Relaxed structures: KIrS2

Films of KIrS2 with (11-20) faces were cut to different thicknesses. Each has the bulk's composition, and bare surfaces. Indices refer to the conventional cell of the ordered crystal (P-3m1). The in-plane lattice was held at the bulk's, and all atoms relaxed.

The (11-20) surface of KIrS2 (P-3m1), 3.7 Å film, relaxed in HSE06:
8
Lattice="6.9305 0 0 0 6.3594 0 0 0 14.8356" pbc="T T F"
K 0 3.18 5.943
S 4.171 1.475 5.976
S 2.76 4.885 5.976
Ir 3.465 3.18 7.205
Ir 3.465 0 7.63
K 0 0 8.892
S 2.76 1.705 8.859
S 4.171 4.654 8.859

The (11-20) surface of KIrS2 (P-3m1), 3.7 Å film, relaxed in PBEsol:
8
Lattice="6.8176 0 0 0 6.3627 0 0 0 14.8356" pbc="T T F"
S 4.088 1.47 5.974
K 0 3.181 6.024
S 2.729 4.893 5.974
Ir 3.409 3.181 7.217
Ir 3.409 0 7.618
K 0 0 8.811
S 2.729 1.712 8.862
S 4.088 4.651 8.862

The (11-20) surface of KIrS2 (P-3m1), 3.7 Å film, relaxed in r2SCAN:
8
Lattice="6.9219 0 0 0 6.3801 0 0 0 14.8356" pbc="T T F"
S 4.162 1.485 5.972
K 0 3.19 5.986
S 2.76 4.895 5.972
Ir 3.461 3.19 7.223
Ir 3.461 0 7.613
K 0 0 8.849
S 2.76 1.705 8.863
S 4.162 4.675 8.863

The (11-20) surface of KIrS2 (P-3m1), 7.3 Å film, relaxed in HSE06:
16
Lattice="6.9305 0 0 0 6.3594 0 0 0 18.5067" pbc="T T F"
K 0 3.18 5.897
S 4.611 1.181 6.571
S 2.319 5.178 6.571
Ir 3.465 3.18 6.748
K 0 0 8.196
Ir 3.465 0 8.343
S 2.355 2.072 8.355
S 4.576 4.288 8.355
S 4.576 1.108 10.152
Ir 3.465 3.18 10.164
S 2.355 5.251 10.152
K 0 3.18 10.311
Ir 3.465 0 11.759
S 2.319 1.998 11.935
S 4.611 4.361 11.935
K 0 0 12.609

The (11-20) surface of KIrS2 (P-3m1), 7.3 Å film, relaxed in PBEsol:
16
Lattice="6.8176 0 0 0 6.3627 0 0 0 18.5067" pbc="T T F"
K 0 3.181 5.906
S 4.515 1.183 6.557
S 2.302 5.179 6.557
Ir 3.409 3.181 6.748
K 0 0 8.181
Ir 3.409 0 8.347
S 2.307 2.065 8.361
S 4.511 4.298 8.361
S 4.511 1.116 10.146
S 2.307 5.247 10.146
Ir 3.409 3.181 10.16
K 0 3.181 10.326
Ir 3.409 0 11.758
S 2.302 1.998 11.949
S 4.515 4.365 11.949
K 0 0 12.601

The (11-20) surface of KIrS2 (P-3m1), 7.3 Å film, relaxed in r2SCAN:
16
Lattice="6.9219 0 0 0 6.3801 0 0 0 18.5067" pbc="T T F"
K 0 3.19 5.879
S 4.615 1.191 6.566
S 2.307 5.189 6.566
Ir 3.461 3.19 6.744
K 0 0 8.212
Ir 3.461 0 8.344
S 2.336 2.073 8.35
S 4.586 4.307 8.35
S 4.586 1.117 10.157
Ir 3.461 3.19 10.163
S 2.336 5.263 10.157
K 0 3.19 10.294
Ir 3.461 0 11.763
S 2.307 1.999 11.941
S 4.615 4.381 11.941
K 0 0 12.628

The (11-20) surface of KIrS2 (P-3m1), 11.0 Å film, relaxed in HSE06:
24
Lattice="6.9305 0 0 0 6.3594 0 0 0 22.1778" pbc="T T F"
K 0 3.18 5.825
S 4.609 1.181 6.568
S 2.322 5.178 6.568
Ir 3.465 3.18 6.753
K 0 0 8.104
Ir 3.465 0 8.356
S 2.375 2.069 8.369
S 4.556 4.29 8.369
K 0 3.18 10.062
S 4.613 1.064 10.184
Ir 3.465 3.18 10.185
S 2.318 5.296 10.184
Ir 3.465 0 11.993
S 2.318 2.116 11.994
S 4.613 4.243 11.994
K 0 0 12.115
S 4.556 1.111 13.809
Ir 3.465 3.18 13.822
S 2.375 5.249 13.809
K 0 3.18 14.073
Ir 3.465 0 15.425
S 2.322 1.998 15.61
S 4.609 4.361 15.61
K 0 0 16.353

The (11-20) surface of KIrS2 (P-3m1), 11.0 Å film, relaxed in PBEsol:
24
Lattice="6.8176 0 0 0 6.3627 0 0 0 22.1778" pbc="T T F"
K 0 3.181 5.848
S 4.506 1.178 6.554
S 2.311 5.185 6.554
Ir 3.409 3.181 6.747
K 0 0 8.096
Ir 3.409 0 8.354
S 2.333 2.065 8.375
S 4.484 4.298 8.375
K 0 3.181 10.072
S 4.54 1.067 10.183
Ir 3.409 3.181 10.181
S 2.278 5.295 10.183
Ir 3.409 0 11.997
S 2.278 2.114 11.994
S 4.54 4.249 11.994
K 0 0 12.106
S 4.484 1.117 13.803
Ir 3.409 3.181 13.824
S 2.333 5.246 13.803
K 0 3.181 14.082
Ir 3.409 0 15.431
S 2.311 2.003 15.624
S 4.506 4.359 15.624
K 0 0 16.33

The (11-20) surface of KIrS2 (P-3m1), 11.0 Å film, relaxed in r2SCAN:
24
Lattice="6.9219 0 0 0 6.3801 0 0 0 22.1778" pbc="T T F"
K 0 3.19 5.812
S 4.609 1.188 6.555
S 2.312 5.192 6.555
Ir 3.461 3.19 6.739
K 0 0 8.115
Ir 3.461 0 8.347
S 2.361 2.072 8.359
S 4.561 4.309 8.359
K 0 3.19 10.055
S 4.622 1.068 10.184
Ir 3.461 3.19 10.178
S 2.3 5.312 10.184
Ir 3.461 0 12
S 2.3 2.122 11.994
S 4.622 4.258 11.994
K 0 0 12.123
S 4.561 1.118 13.819
Ir 3.461 3.19 13.831
S 2.361 5.262 13.819
K 0 3.19 14.063
Ir 3.461 0 15.439
S 2.312 2.002 15.623
S 4.609 4.378 15.623
K 0 0 16.365

The (11-20) surface of KIrS2 (P-3m1), 14.7 Å film, relaxed in HSE06:
32
Lattice="6.9305 0 0 0 6.3594 0 0 0 25.8489" pbc="T T F"
K 0 3.18 5.81
S 4.609 1.183 6.567
S 2.321 5.177 6.567
Ir 3.465 3.18 6.754
K 0 0 8.086
Ir 3.465 0 8.359
S 2.378 2.069 8.372
S 4.552 4.291 8.372
K 0 3.18 10.025
S 4.612 1.061 10.188
Ir 3.465 3.18 10.189
S 2.318 5.299 10.188
K 0 0 11.999
Ir 3.465 0 12.009
S 2.333 2.116 12.007
S 4.598 4.243 12.007
S 4.598 1.064 13.842
Ir 3.465 3.18 13.84
S 2.333 5.296 13.842
K 0 3.18 13.85
Ir 3.465 0 15.66
S 2.318 2.119 15.661
S 4.612 4.24 15.661
K 0 0 15.824
S 4.552 1.111 17.477
Ir 3.465 3.18 17.49
S 2.378 5.249 17.477
K 0 3.18 17.763
Ir 3.465 0 19.095
S 2.321 1.997 19.282
S 4.609 4.362 19.282
K 0 0 20.039

The (11-20) surface of KIrS2 (P-3m1), 14.7 Å film, relaxed in PBEsol:
32
Lattice="6.8176 0 0 0 6.3627 0 0 0 25.8489" pbc="T T F"
K 0 3.181 5.832
S 4.508 1.179 6.553
S 2.31 5.183 6.553
Ir 3.409 3.181 6.747
K 0 0 8.077
Ir 3.409 0 8.355
S 2.336 2.065 8.376
S 4.481 4.298 8.376
K 0 3.181 10.035
S 4.538 1.063 10.187
Ir 3.409 3.181 10.183
S 2.279 5.3 10.187
K 0 0 11.999
Ir 3.409 0 12.007
S 2.298 2.115 12.008
S 4.52 4.247 12.008
S 4.52 1.066 13.841
K 0 3.181 13.85
Ir 3.409 3.181 13.842
S 2.298 5.297 13.841
Ir 3.409 0 15.666
S 2.279 2.119 15.661
S 4.538 4.244 15.661
K 0 0 15.814
S 4.481 1.116 17.473
Ir 3.409 3.181 17.494
S 2.336 5.246 17.473
K 0 3.181 17.772
Ir 3.409 0 19.102
S 2.31 2.002 19.296
S 4.508 4.361 19.296
K 0 0 20.017

The (11-20) surface of KIrS2 (P-3m1), 14.7 Å film, relaxed in r2SCAN:
32
Lattice="6.9219 0 0 0 6.3801 0 0 0 25.8489" pbc="T T F"
K 0 3.19 5.793
S 4.61 1.189 6.548
S 2.312 5.191 6.548
Ir 3.461 3.19 6.734
K 0 0 8.091
Ir 3.461 0 8.343
S 2.364 2.072 8.356
S 4.558 4.308 8.356
K 0 3.19 10.019
S 4.621 1.064 10.181
Ir 3.461 3.19 10.176
S 2.301 5.316 10.181
K 0 0 12.003
Ir 3.461 0 12.006
S 2.318 2.122 12.003
S 4.603 4.258 12.003
S 4.603 1.068 13.846
K 0 3.19 13.846
Ir 3.461 3.19 13.843
S 2.318 5.312 13.846
Ir 3.461 0 15.673
S 2.301 2.126 15.668
S 4.621 4.254 15.668
K 0 0 15.83
S 4.558 1.118 17.493
Ir 3.461 3.19 17.506
S 2.364 5.262 17.493
K 0 3.19 17.758
Ir 3.461 0 19.115
S 2.312 2.001 19.301
S 4.61 4.379 19.301
K 0 0 20.056
